Tetragonal ZrCdAl2 from first principles

ZrCdAl2 was modelled from ZrGaAl2 (P4/mmm) by replacing Ga by Cd.

How was it computed?
Our DFT code relaxed the cell in r2SCAN, with our DFT code's soft PAW datasets, plane waves to 500 eV, Gaussian smearing of 0.1 eV. A copy was also relaxed with the hybrid HSE06 (our DFT code), PBEsol (our DFT code) and the hybrid HSEsol+SOC (our DFT code).

Computing times, on virtual CPUs of a shared AMD EPYC server
Method | k-points | One run
r2SCAN (our DFT code) | 9×9×9 | 24 s on 1 CPU
r2SCAN (VASP) | 9×9×9 | not given
PBEsol (our DFT code) | 9×9×9 | 18 s on 1 CPU
r2SCAN+rVV10 (VASP) | 9×9×9 | not given
HSE06 (our DFT code) | 7×7×7 | 36 s on 2 CPUs
HSEsol+SOC (our DFT code) | 7×7×7 | 70 s on 6 CPUs
RPA@r2SCAN (VASP) | n/a | not given
One run is the wall time to compute the 4-atom cell from scratch, at fixed geometry with those k-points, plus any analysis of its bands, orbitals and charges, which differs between methods. The RPA's time for a cell covers about twenty starts of its program, on the primitive cell and several k-meshes, which count as one run.

HSE06 tends to make a metal's bands too wide and its moments too large, so a GGA is often nearer to measurement. HSEsol+SOC tends to make a metal's bands too wide and its moments too large, so a GGA is often nearer to measurement. HSEsol is HSE06's screened hybrid on PBEsol in place of PBE. The density of states is a broadened average over interpolated bands, and can be 20% or more from the value at the Fermi level itself.

What does the calculation predict?
Property | Method and value
Formation energy (eV/atom) | r2SCAN gives −0.398, HSE06 gives −0.410, PBEsol gives −0.395
Volume per atom (Å³) | r2SCAN gives 18.35, HSE06 gives 18.38, PBEsol gives 18.00, HSEsol+SOC gives 17.94
Bulk modulus (GPa) | r2SCAN gives 104, HSE06 gives 102, PBEsol gives 105, HSEsol+SOC gives 109
Density of states at E_F (states/eV per atom) | r2SCAN gives 0.25, HSE06 gives 0.21, PBEsol gives 0.27, HSEsol+SOC gives 0.21
Shear modulus (GPa) | r2SCAN gives 70, HSE06 gives 71, PBEsol gives 69, HSEsol+SOC gives 75
Debye temperature from elasticity (K) | r2SCAN gives 434, HSE06 gives 435, PBEsol gives 430, HSEsol+SOC gives 447
Highest phonon at Γ (cm⁻¹) | HSE06 gives 296, PBEsol gives 298

It has no band gap in r2SCAN. It has none in HSE06 or HSEsol+SOC either. VdW-DF2 in the program VASP disagrees on the volume per atom, giving 19.70 Å³.

What is known of its stability?
At 0 K, PBEsol finds no imaginary vibration at the zone centre. The RPA's numerical error is about 5 meV per atom in a crystal with a clear gap and 15 in one without, or at times three times that, so it doesn't resolve smaller differences. In RPA@r2SCAN (VASP), at the r2SCAN geometry, this crystal's formation energy from the elements is −0.384 eV/atom.

Where are the atoms?
{"space_group": "P4/mmm (No. 123)", "abc_angstrom": [4.238, 4.238, 4.087], "angles": [90, 90, 90], "sites": [["Al", "2e", 0, 0.5, 0.5], ["Cd", "1c", 0.5, 0.5, 0], ["Zr", "1a", 0, 0, 0]]}